Relaxed structures: MoCo

Films of MoCo with (101) faces were cut to different thicknesses. Each has the bulk's composition, and bare surfaces. Indices refer to the conventional cell of the ordered crystal (P4/mmm). On the cubic axes of the simpler crystal in which Co and Mo aren't told apart, (101) is of the type {111}. The in-plane lattice was held at the bulk's, and all atoms relaxed.

MoCo (P4/mmm), relaxed in PBEsol:
{"group": "P4/mmm", "cell": {"a": 2.615, "c": 3.656}, "sites": [["Co", "1a", 0, 0, 0], ["Mo", "1d", 0.5, 0.5, 0.5]]}

The (101) surface of MoCo (P4/mmm), 4.3 Å film, relaxed in PBEsol:
4
Lattice="4.4948 0 0 0 2.6151 0 0 0 15.1269" pbc="T T F"
Co 3 0 6.578
Mo 0.781 1.308 6.599
Co 1.425 0 8.549
Mo 3.645 1.308 8.527

The (101) surface of MoCo (P4/mmm), 8.5 Å film, relaxed in PBEsol:
8
Lattice="4.4948 0 0 0 2.6151 0 0 0 19.3808" pbc="T T F"
Co 3 0 6.589
Mo 0.783 1.308 6.566
Co 1.412 0 8.627
Mo 3.671 1.308 8.588
Co 4.465 0 10.754
Mo 2.207 1.308 10.793
Co 2.878 0 12.792
Mo 0.6 1.308 12.815

The (101) surface of MoCo (P4/mmm), 12.8 Å film, relaxed in PBEsol:
12
Lattice="4.4948 0 0 0 2.6151 0 0 0 23.6346" pbc="T T F"
Co 3.025 0 6.575
Mo 0.805 1.308 6.568
Co 1.413 0 8.645
Mo 3.667 1.308 8.588
Co 4.443 0 10.739
Mo 2.22 1.308 10.772
Co 2.886 0 12.896
Mo 0.614 1.308 12.863
Co 1.421 0 14.99
Mo 3.662 1.308 15.046
Co 4.304 0 17.06
Mo 2.03 1.308 17.067

The (101) surface of MoCo (P4/mmm), 17.0 Å film, relaxed in PBEsol:
16
Lattice="4.4948 0 0 0 2.6151 0 0 0 27.8885" pbc="T T F"
Co 3.021 0 6.58
Mo 0.801 1.308 6.568
Co 1.418 0 8.643
Mo 3.68 1.308 8.59
Co 4.438 0 10.749
Mo 2.209 1.308 10.767
Co 2.891 0 12.894
Mo 0.629 1.308 12.876
Co 1.396 0 14.995
Mo 3.658 1.308 15.012
Co 4.344 0 17.139
Mo 2.077 1.308 17.121
Co 2.868 0 19.246
Mo 0.607 1.308 19.298
Co 1.266 0 21.309
Mo 3.486 1.308 21.32
